Sr2CN2F2 (P-3m1)

The starting structure is a calculated one, made by putting other elements into a structure from the Materials Project or the Crystallography Open Database and relaxing it with the learned potential PET-OMat.

We optimised the atoms and lattice with plane-wave HSE06 in our DFT code, keeping the symmetry. We then ran GLLB-SC (GPAW) on the result. For comparison we relaxed it with r2SCAN (our DFT code) and the machine-learned potential SevenNet-l3i5.

Computing times, on virtual CPUs of a shared AMD EPYC server
Method | k-points | One run
HSE06 (our DFT code) | 7×7×3 | 26 s on 2 CPUs
HSE06 (VASP) | 4×4×2 | not given
r2SCAN (our DFT code) | 7×7×3 | 14 s on 1 CPU
GLLB-SC (GPAW) | 7×7×3 | not given
HISS (our DFT code) | 4×4×2 | 25 s on 1 CPU
HSE06+BSE (VASP) | 10×10×4 | not given
SevenNet-l3i5 | n/a | under 1 s on 1 CPU
One run is the wall time to compute the 7-atom cell from scratch, at fixed geometry with those k-points, plus any analysis of its bands, orbitals and charges, which differs between methods. Semilocal runs correct the energies, forces and stresses of HSE06 (VASP) and HISS (our DFT code) for a coarse k-mesh, and a single run's time leaves them out. The time of a method with +BSE in its name includes its semilocal bands and screening, but not the run whose gap it borrows.

The formation energy's elemental references include diamond-cubic C.

data_Sr2CN2F2
_symmetry_space_group_name_H-M 'P-3m1'
_symmetry_Int_Tables_number 164
_cell_length_a 4.044
_cell_length_b 4.044
_cell_length_c 8.36
_cell_angle_alpha 90
_cell_angle_beta 90
_cell_angle_gamma 120
loop_
_atom_site_label
_atom_site_fract_x
_atom_site_fract_y
_atom_site_fract_z
C1 0 0 0
N1 0 0 0.1466
F1 0.6667 0.3333 0.403
Sr1 0.3333 0.6667 0.2958

Sr has 4 F at 2.50 to 2.52 and 3 N at 2.65 Å.

Property | Method and value
Band gap (eV) | HSE06 gives 4.97, r2SCAN gives 4.12, GLLB-SC gives 7.34
Formation energy (eV/atom) | HSE06 gives −2.246, r2SCAN gives −2.391, SevenNet-l3i5 gives −2.228
Volume per atom (Å³) | HSE06 gives 16.91, r2SCAN gives 16.81, SevenNet-l3i5 gives 17.38
Bulk modulus (GPa) | SevenNet-l3i5 gives 59
Harmonic-mean electron mass (m_e) | r2SCAN gives 0.607, GLLB-SC gives 0.659
Shear modulus (GPa) | SevenNet-l3i5 gives 20

In HSE06 the gap is direct; the valence edge is mainly N p; the conduction edge is mainly N s and Sr s. Excitons were added by the Bethe-Salpeter equation (HSE06+BSE, in VASP), on PBEsol bands moved rigidly to the gap of HSE06. In tests, such excitons' binding energies lay up to 35% above those of published calculations. The ions are held still. In a polar crystal their screening weakens the real binding, at times severalfold if it is well under 1 eV. The equation's k-mesh and limited bands can put its refractive index 5% off, or 10% near the absorption edge. HSE06's gap is often 1 to 3 eV too narrow in a wide-gap crystal, and about 1 eV in a thin film, which puts the excitons too low by as much, and an index up to 15% too high. In HSE06+BSE, the lowest direct exciton's binding energy is 1.33 eV and the mean refractive index at 589 nm is 1.68. The binding energy counts from the smallest direct gap, and that exciton is dark or weak.

At 0 K, HSE06 finds no imaginary vibration at the zone centre, though local-orbital optB88-vdW in the program SIESTA finds almost no stiffness against one strain.